Relaxed structures: SrPbSe2

Films of SrPbSe2 with (11-20) faces were cut to different thicknesses. Each has the bulk's composition, and bare surfaces. Indices refer to the conventional cell of the ordered crystal (R-3m). On the cubic axes of the simpler crystal in which Sr and Pb aren't told apart, (11-20) is of the type {110}. The in-plane lattice was held at the bulk's, and all atoms relaxed.

SrPbSe2 (R-3m), relaxed in HSE06 (VASP):
{"group": "R-3m", "cell": {"a": 4.403, "c": 21.64}, "sites": [["Pb", "3b", 0, 0, 0.5], ["Se", "6c", 0, 0, 0.2498], ["Sr", "3a", 0, 0, 0]]}

The (11-20) surface of SrPbSe2 (R-3m), 4.4 Å film, relaxed in HSE06 (VASP):
8
Lattice="7.6406 -0.0069 0 -2.5351 7.1994 0 0 0 15.1755" pbc="T T F"
Se 1.311 1.962 6.595
Se 3.795 5.23 6.595
Pb 3.82 -0.003 6.713
Sr -1.268 3.6 6.762
Sr 0 0 8.413
Pb 2.553 3.596 8.462
Se 5.062 1.63 8.58
Se 0.043 5.562 8.58

The (11-20) surface of SrPbSe2 (R-3m), 4.4 Å film, relaxed in PBEsol (VASP):
8
Lattice="7.5733 0.0015 0 -2.5049 7.1137 0 0 0 15.1755" pbc="T T F"
Se 1.297 1.914 6.579
Se 3.772 5.201 6.579
Pb 3.787 0.001 6.727
Sr -1.252 3.557 6.75
Sr 0 0 8.426
Pb 2.534 3.558 8.449
Se 5.024 1.644 8.596
Se 0.044 5.471 8.596

The (11-20) surface of SrPbSe2 (R-3m), 4.4 Å film, relaxed in r2SCAN (VASP):
8
Lattice="7.6548 -0.0038 0 -2.5369 7.2045 0 0 0 15.1755" pbc="T T F"
Se 1.31 1.957 6.595
Se 3.808 5.243 6.595
Pb 3.827 -0.002 6.711
Sr -1.268 3.602 6.744
Sr 0 0 8.431
Pb 2.559 3.6 8.464
Se 5.076 1.641 8.58
Se 0.042 5.559 8.58

The (11-20) surface of SrPbSe2 (R-3m), 6.5 Å film, relaxed in HSE06 (VASP):
12
Lattice="7.6406 -0.0069 0 -2.5351 7.1994 0 0 0 17.351" pbc="T T F"
Se 1.263 1.819 6.52
Se 3.843 5.373 6.52
Sr -1.268 3.6 6.556
Pb 3.82 -0.003 6.665
Sr 0 0 8.676
Se 5.046 1.734 8.676
Pb 2.553 3.596 8.676
Se 0.059 5.458 8.676
Pb 3.82 -0.003 10.686
Se 1.263 1.819 10.831
Sr -1.268 3.6 10.795
Se 3.843 5.373 10.831

The (11-20) surface of SrPbSe2 (R-3m), 6.5 Å film, relaxed in PBEsol (VASP):
12
Lattice="7.5733 0.0015 0 -2.5049 7.1137 0 0 0 17.351" pbc="T T F"
Se 1.272 1.791 6.536
Se 3.797 5.324 6.536
Sr -1.252 3.557 6.563
Pb 3.787 0.001 6.678
Sr 0 0 8.676
Se 5.018 1.75 8.676
Pb 2.534 3.558 8.676
Se 0.05 5.365 8.676
Pb 3.787 0.001 10.674
Se 1.272 1.791 10.815
Sr -1.252 3.557 10.788
Se 3.797 5.324 10.815

The (11-20) surface of SrPbSe2 (R-3m), 6.5 Å film, relaxed in r2SCAN (VASP):
12
Lattice="7.6548 -0.0038 0 -2.5369 7.2045 0 0 0 17.351" pbc="T T F"
Se 1.266 1.821 6.517
Sr -1.268 3.602 6.545
Se 3.852 5.38 6.517
Pb 3.827 -0.002 6.656
Sr 0 0 8.676
Se 5.06 1.742 8.676
Pb 2.559 3.6 8.676
Se 0.058 5.459 8.676
Pb 3.827 -0.002 10.695
Se 1.266 1.821 10.834
Sr -1.268 3.602 10.806
Se 3.852 5.38 10.834

The (11-20) surface of SrPbSe2 (R-3m), 8.7 Å film, relaxed in HSE06 (VASP):
16
Lattice="7.6406 -0.0069 0 -2.5351 7.1994 0 0 0 19.5265" pbc="T T F"
Se 1.275 1.848 6.47
Sr -1.268 3.6 6.51
Se 3.83 5.344 6.47
Pb 3.82 -0.003 6.72
Pb 2.553 3.596 8.321
Sr 0 0 8.531
Se 5.106 1.774 8.524
Se -0.001 5.418 8.524
Se 1.267 1.818 11.002
Sr -1.268 3.6 10.995
Se 3.839 5.374 11.002
Pb 3.82 -0.003 11.205
Pb 2.553 3.596 12.807
Sr 0 0 13.016
Se 5.098 1.744 13.057
Se 0.008 5.448 13.057

The (11-20) surface of SrPbSe2 (R-3m), 8.7 Å film, relaxed in PBEsol (VASP):
16
Lattice="7.5733 0.0015 0 -2.5049 7.1137 0 0 0 19.5265" pbc="T T F"
Se 1.263 1.816 6.504
Se 3.805 5.299 6.504
Sr -1.252 3.557 6.557
Pb 3.787 0.001 6.766
Pb 2.534 3.558 8.378
Sr 0 0 8.555
Se 5.062 1.772 8.583
Se 0.006 5.343 8.583
Se 1.259 1.786 10.943
Se 3.81 5.329 10.943
Sr -1.252 3.557 10.972
Pb 3.787 0.001 11.148
Pb 2.534 3.558 12.761
Sr 0 0 12.97
Se 5.058 1.742 13.023
Se 0.011 5.373 13.023

The (11-20) surface of SrPbSe2 (R-3m), 8.7 Å film, relaxed in r2SCAN (VASP):
16
Lattice="7.6548 -0.0038 0 -2.5369 7.2045 0 0 0 19.5265" pbc="T T F"
Se 1.273 1.845 6.471
Sr -1.268 3.602 6.501
Se 3.845 5.356 6.471
Pb 3.827 -0.002 6.724
Pb 2.559 3.6 8.328
Sr 0 0 8.544
Se 5.119 1.783 8.534
Se -0.001 5.417 8.534
Se 1.267 1.815 10.992
Sr -1.268 3.602 10.982
Se 3.851 5.385 10.992
Pb 3.827 -0.002 11.199
Pb 2.559 3.6 12.803
Sr 0 0 13.026
Se 5.113 1.753 13.055
Se 0.005 5.447 13.055
